Computed properties of Pt9MgAl2 (P-3m1)

This crystal was built from Pt3Al (Pm-3m) by replacing 33.3% of the Al by Ga in an ordered pattern, then replacing Ga by Mg.

PBEsol: plane-wave DFT (our DFT code), gave the structure
PET-OMat-S: machine-learned potential, relaxed for itself
SCAN+rVV10: meta-GGA DFT (VASP), relaxed for itself

Computing times, on virtual CPUs of a shared AMD EPYC server
Method | k-points | One run
PBEsol (our DFT code) | 7×7×5 | 30 s on 1 CPU
r2SCAN (our DFT code) | 7×7×5 | 32 s on 1 CPU
SCAN+rVV10 (VASP) | 7×7×5 | not given
PET-OMat-S | n/a | under 1 s on 1 CPU
One run is the wall time to compute the 12-atom cell from scratch, at fixed geometry with those k-points, plus any analysis of its bands, orbitals and charges, which differs between methods.

SCAN+rVV10 is the meta-GGA SCAN with nonlocal correlation for dispersion forces. The density of states is a broadened average over interpolated bands, and can be 20% or more from the value at the Fermi level itself.

The crystal is trigonal (P-3m1). Its primitive cell in extended XYZ format, in Å:
12
Lattice="0 -3.8883 -3.8883 -3.8883 3.8883 0 3.8817 3.8817 -3.8817" pbc="T T T"
Mg 0 0 0
Al 0.023 3.911 -3.911
Al -0.03 -0.03 -3.859
Pt 0 -1.944 -1.944
Pt -0.007 1.923 -5.811
Pt 0 1.959 -1.959
Pt -1.944 0 -1.944
Pt 1.923 -0.007 -5.811
Pt -1.93 3.889 -1.959
Pt -1.93 1.959 -3.889
Pt -1.944 1.944 0
Pt 1.923 1.923 -3.881

Property | Method and value
Formation energy (eV/atom) | PBEsol gives −0.663, PET-OMat-S gives −0.664, SCAN+rVV10 gives −0.827
Volume per atom (Å³) | PBEsol gives 14.67, PET-OMat-S gives 15.18, SCAN+rVV10 gives 14.19
Bulk modulus (GPa) | PBEsol gives 239, PET-OMat-S gives 194
Density of states within 0.4 eV of E_F (states/eV per atom) | PBEsol gives 0.63, SCAN+rVV10 gives 0.53
Shear modulus (GPa) | PBEsol gives 98, PET-OMat-S gives 68
Debye temperature from elasticity (K) | PBEsol gives 325, PET-OMat-S gives 273

It has no band gap in PBEsol, and the states at the Fermi level are mainly Pt d.

At 0 K, PBEsol finds no imaginary vibration at the zone centre, though PET-OMat-S finds a vibration that is very soft or unstable.